Relaxed structures: AlN

In AlN, one Al atom in 27 was replaced by Cr or Pd. All runs used one cell of 54 atoms, in which the atoms and the lattice relaxed.

Cr substituting for Al in AlN (Fm-3m), 1 in 27, spin-polarized, relaxed in r2SCAN:
{"group": "Fm-3m", "cell": {"a": 12.13}, "sites": [["Al", "24e", 0, 0, 0.3337], ["Al", "32f", 0.1666, 0.1666, 0.3334], ["Al", "48h", 0, 0.1668, 0.1668], ["Cr", "4a", 0, 0, 0], ["N", "4b", 0, 0, 0.5], ["N", "24e", 0, 0, 0.1692], ["N", "32f", 0.1666, 0.1666, 0.1666], ["N", "48i", 0, 0.1666, 0.3334]]}

Cr substituting for Al in AlN (Fm-3m), 1 in 27, spin-polarized, relaxed in PBEsol:
{"group": "Fm-3m", "cell": {"a": 12.146}, "sites": [["Al", "24e", 0, 0, 0.3337], ["Al", "32f", 0.1666, 0.1666, 0.3334], ["Al", "48h", 0, 0.1666, 0.1666], ["Cr", "4a", 0, 0, 0], ["N", "4b", 0, 0, 0.5], ["N", "24e", 0, 0, 0.1687], ["N", "32f", 0.1666, 0.1666, 0.1666], ["N", "48i", 0, 0.1666, 0.3334]]}

Cr substituting for Al in AlN (Fm-3m), 1 in 27, spin-polarized, relaxed in r2SCAN+rVV10:
{"group": "Fm-3m", "cell": {"a": 12.117}, "sites": [["Al", "24e", 0, 0, 0.3337], ["Al", "32f", 0.1666, 0.1666, 0.3334], ["Al", "48h", 0, 0.1668, 0.1668], ["Cr", "4a", 0, 0, 0], ["N", "4b", 0, 0, 0.5], ["N", "24e", 0, 0, 0.1692], ["N", "32f", 0.1666, 0.1666, 0.1666], ["N", "48i", 0, 0.1666, 0.3334]]}

Pd substituting for Al in AlN (Fm-3m), 1 in 27, spin-polarized, relaxed in r2SCAN:
{"group": "Fm-3m", "cell": {"a": 12.168}, "sites": [["Al", "24e", 0, 0, 0.3347], ["Al", "32f", 0.1666, 0.1666, 0.3334], ["Al", "48h", 0, 0.1671, 0.1671], ["N", "4b", 0, 0, 0.5], ["N", "24e", 0, 0, 0.1738], ["N", "32f", 0.1666, 0.1666, 0.1666], ["N", "48i", 0, 0.1666, 0.3334], ["Pd", "4a", 0, 0, 0]]}

Pd substituting for Al in AlN (Fm-3m), 1 in 27, spin-polarized, relaxed in PBEsol:
{"group": "Fm-3m", "cell": {"a": 12.186}, "sites": [["Al", "24e", 0, 0, 0.3347], ["Al", "32f", 0.1666, 0.1666, 0.3334], ["Al", "48h", 0, 0.1669, 0.1669], ["N", "4b", 0, 0, 0.5], ["N", "24e", 0, 0, 0.1733], ["N", "32f", 0.1666, 0.1666, 0.1666], ["N", "48i", 0, 0.1665, 0.3335], ["Pd", "4a", 0, 0, 0]]}

Pd substituting for Al in AlN (Fm-3m), 1 in 27, spin-polarized, relaxed in r2SCAN+rVV10:
{"group": "Fm-3m", "cell": {"a": 12.155}, "sites": [["Al", "24e", 0, 0, 0.3347], ["Al", "32f", 0.1666, 0.1666, 0.3334], ["Al", "48h", 0, 0.1671, 0.1671], ["N", "4b", 0, 0, 0.5], ["N", "24e", 0, 0, 0.1738], ["N", "32f", 0.1666, 0.1666, 0.1666], ["N", "48i", 0, 0.1666, 0.3334], ["Pd", "4a", 0, 0, 0]]}
